Crystal record: La4PTe2S (P2/m)

The starting structure is a calculated one from the Alexandria database (agm004826946).

We optimised the atoms and lattice with plane-wave r2SCAN in our DFT code, keeping the symmetry. For comparison we relaxed it with the hybrid HSE06 (our DFT code) and PBEsol (our DFT code).

Computing times, on virtual CPUs of a shared AMD EPYC server
Method | k-points | One run
r2SCAN (our DFT code) | 5×9×5 | 98 s on 1 CPU
r2SCAN (VASP) | 5×9×5 | not given
PBEsol (our DFT code) | 5×9×5 | 61 s on 1 CPU
LAK (VASP) | 5×9×5 | not given
HSE06 (our DFT code) | 4×7×4 | 61 s on 4 CPUs
One run is the wall time to compute the 8-atom cell from scratch, at fixed geometry with those k-points, plus any analysis of its bands, orbitals and charges, which differs between methods.

The formation energy's elemental references include orthorhombic P and the S8 molecule. HSE06 tends to make a metal's bands too wide and its moments too large, so a GGA is often nearer to measurement. The density of states is a broadened average over interpolated bands, and can be 20% or more from the value at the Fermi level itself. The k-mesh alone can make changes of about 3% in the density of states, so its trend here is hardly resolved.

Monoclinic, P2/m (No. 10), with a = 7.522 Å, b = 4.355 Å, c = 7.818 Å, β = 108.8°
P 1a (0, 0, 0)
S 1e (1/2, 1/2, 0)
Te 1f (0, 1/2, 1/2), 1g (1/2, 0, 1/2)
La 2m (0.741, 0, 0.214), 2n (0.235, 1/2, 0.214)

Property | Method and value
Formation energy (eV/atom) | r2SCAN gives −2.038, HSE06 gives −2.005, PBEsol gives −1.802
Volume per atom (Å³) | r2SCAN gives 30.31, HSE06 gives 29.86, PBEsol gives 28.92
Bulk modulus (GPa) | r2SCAN gives 66, HSE06 gives 68, PBEsol gives 71
Density of states at E_F (states/eV per atom) | r2SCAN gives 0.44, HSE06 gives 0.35, PBEsol gives 0.45
Shear modulus (GPa) | r2SCAN gives 37, HSE06 gives 39, PBEsol gives 37
Debye temperature from elasticity (K) | r2SCAN gives 264, HSE06 gives 270, PBEsol gives 263

It has no band gap in r2SCAN, and the states at the Fermi level are mainly La d. It has none in HSE06 either. PBEsol+D3(BJ) in the program GPAW has no result, as it didn't converge within the allowed steps.

At 0 K, PBEsol finds no imaginary vibration at the zone centre.